Relaxed structures: WPF

In WPF, every P atom was replaced by As or Sb. Each began in the structure of WPF, and the atoms and the lattice relaxed within its symmetry.

WAsF (P-6m2), unstable to distortion according to a learned potential, relaxed in rev-vdW-DF2 (VASP):
{"group": "P-6m2", "cell": {"a": 2.876, "c": 13.231}, "sites": [["As", "2g", 0, 0, 0.1563], ["F", "2i", "2/3", "1/3", 0.3769], ["W", "1b", 0, 0, 0.5], ["W", "1e", "2/3", "1/3", 0]]}

WAsF (P-6m2), held on the lattice of WPF, relaxed in rev-vdW-DF2 (VASP):
{"group": "P-6m2", "cell": {"a": 2.829, "c": 12.963}, "sites": [["As", "2g", 0, 0, 0.1615], ["F", "2i", "2/3", "1/3", 0.3722], ["W", "1b", 0, 0, 0.5], ["W", "1e", "2/3", "1/3", 0]]}
